Crystal record: Ca2CoAs2O8 (C2/m)

The starting structure is that of Sr2CuP2O8 (C2/m), with Cu replaced by Co, P replaced by As, and Sr replaced by Ca.

Method
VASP relaxed the atoms and the lattice in PBE+U, with PBE PAW potentials (O, Ca_pv, Co, As), a 520 eV cutoff, Gaussian smearing of 0.05 eV, U = 3.32 eV on Co d and 4×3×3 k-points along the computed cell's own vectors. r2SCAN was run once at that geometry, with no U, from the same starting spins. The spins are collinear and spin–orbit coupling is left out, so no moment has an orbital part. An atom's moment is the part within a sphere round it, so the atoms' moments needn't add up to the cell's. In a test, such moments on V to Ni lay typically 0.2 to 0.4 μB from measured ordered moments. In a test, a search of spin orders like the one below ended with antiparallel spins for three in four known antiferromagnets, and with parallel ones for seven in eight ferromagnets.

Computing times, on virtual CPUs of a shared Intel Xeon server
Method | k-points | Work | Runs | Total CPU time
PBE+U (VASP) | 4×3×3 | 1 cell of 26 atoms, relaxed | 8 | 14 h
r2SCAN (VASP) | 4×3×3 | 1 cell of 26 atoms, fixed geometry | 1 | 11 h
A total includes any relaxation, mostly from another method's geometry, and further runs for band edges, spin states, other properties or references, whose cells and meshes can differ.

A machine-learned potential finds that the relaxed structure, once disturbed, distorts and gains about 38 meV per atom or more. The PBE+U formation energy is against the pure elements, each relaxed by the same method but with no U on Co. It includes the fitted corrections of Wang et al. (2021) that the Materials Project uses: −0.687 eV for each O and −1.638 eV for each Co. In a test on known compounds, such values lay typically 0.05 eV per atom from measured enthalpies, and over 0.18 in one case of ten. It doesn't show whether the crystal is stable against other compounds.

Structure
The crystal is monoclinic (C2/m). Its 26-atom cell in fractional coordinates:
a, b, c = 6.377, 7.42, 8.545 Å; α, β, γ = 103.72°, 89.32°, 76.12°
O 0.1976 0.5244 0.0828
O 0.5562 0.7218 0.1634
O 0.8024 0.4756 0.9172
O 0.4438 0.2782 0.8366
O 0.0183 0.6105 0.7039
O 0.3432 0.54 0.4016
O 0.6568 0.46 0.5984
O 0.9817 0.3895 0.2961
O 0.6976 0.0244 0.5828
O 0.0562 0.2218 0.6634
O 0.3024 0.9756 0.4172
O 0.9438 0.7782 0.3366
O 0.5183 0.1105 0.2039
O 0.8432 0.04 0.9016
O 0.1568 0.96 0.0984
O 0.4817 0.8895 0.7961
Ca 0.8849 0.7987 0.0431
Ca 0.1151 0.2013 0.9569
Ca 0.3849 0.2987 0.5431
Ca 0.6151 0.7013 0.4569
Co 0.5 0.5 0
Co 0 0 0.5
As 0.8741 0.449 0.7126
As 0.1259 0.551 0.2874
As 0.3741 0.949 0.2126
As 0.6259 0.051 0.7874

Spin moments in μB, in the same order of atoms:
PBE+U: 0.04 0.04 0.04 0.04 0.00 0.00 0.00 0.00 −0.04 −0.04 −0.04 −0.04 0.00 0.00 0.00 0.00 0.00 0.00 0.00 0.00 2.72 −2.72 0.00 0.00 0.00 0.00
r2SCAN: 0.05 0.05 0.05 0.05 0.00 0.00 0.00 0.00 −0.05 −0.05 −0.05 −0.05 0.00 0.00 0.00 0.00 0.00 0.00 0.00 0.00 2.69 −2.68 0.00 0.00 0.00 0.00

Results
Net spin moment of the 26-atom cell: PBE+U gives 0.00 μB, r2SCAN gives 0.00 μB
Formation energy: PBE+U gives −2.285 eV/atom
Volume: PBE+U gives 14.63 Å³ per atom

In PBE+U the state given has antiparallel spins that cancel, and a gap at the computed k-points. Its spins started with sizes of 4 μB on Co. The cell was doubled to hold this order. The crystal was first relaxed from a start with parallel spins, and two other patterns of signs were then tried at that geometry. The lower lay 6 meV per atom of Co below the first state, so it was relaxed in its turn and is the one given. The first had parallel spins, with a net moment of 6.00 μB for this cell. So small a difference leaves the true order open. The relaxation kept the symmetry of the atoms and their starting spins. Any distortions of under 0.02 Å were then averaged out.